Crystal record: Hf2MgN (Cmcm)

Hf2MgN was derived from Hf2ZnN (Cmcm) by replacing Zn by Mg.

Method
We optimised the atoms and lattice with plane-wave r2SCAN in our DFT code, keeping the symmetry. For comparison we relaxed it with the hybrid HSE06 (our DFT code), PBEsol (our DFT code) and the machine-learned potential PET-OMat-S.

Computing times, on virtual CPUs of a shared AMD EPYC server
Method | k-points | One run
r2SCAN (our DFT code) | 12×9×12 | 88 s on 2 CPUs
PBEsol (our DFT code) | 12×9×12 | 1.8 min on 1 CPU
mBEEF (VASP) | 12×9×12 | not given
r2SCAN (our DFT code, second run) | 12×9×12 | 48 s on 2 CPUs
HSE06 (our DFT code) | 10×7×10 | 42 s on 16 CPUs
PET-OMat-S | n/a | under 1 s on 1 CPU
One run is the wall time to compute the 8-atom cell from scratch, at fixed geometry with those k-points, plus any analysis of its bands, orbitals and charges, which differs between methods.

HSE06 tends to make a metal's bands too wide and its moments too large, so a GGA is often nearer to measurement. The density of states is a broadened average over interpolated bands, and can be 20% or more from the value at the Fermi level itself.

Properties
Property | r2SCAN | HSE06 | PBEsol | PET-OMat-S
Formation energy (eV/atom) | −0.908 | −0.855 | −0.907 | −0.880
Volume per atom (Å³) | 16.77 | 16.81 | 16.49 | 16.85
Bulk modulus (GPa) | n/a | n/a | 114 | 105
Density of states at E_F (states/eV per atom) | 0.47 | 0.37 | 0.51 | n/a
Shear modulus (GPa) | n/a | n/a | 68 | 63
Debye temperature from elasticity (K) | n/a | n/a | 340 | 328
Highest phonon at Γ (cm⁻¹) | 543 | n/a | 561 | 530

It has no band gap in r2SCAN, and the states at the Fermi level are mainly Hf d. It has none in HSE06 either.

Stability
At 0 K, r2SCAN finds no imaginary vibration at the zone centre.

Structure
The crystal is orthorhombic (Cmcm). Its primitive cell in extended XYZ format, in Å:
8
Lattice="3.2176 0 0 0 0 4.5462 1.6088 -9.1691 0" pbc="T T T"
N 3.218 -5.429 3.41
N 1.609 -3.74 1.137
Mg 1.609 -0.756 3.41
Mg 3.218 -8.413 1.137
Hf 1.609 -6.939 3.41
Hf 3.218 -2.23 1.137
Hf 1.609 -3.86 3.41
Hf 3.218 -5.309 1.137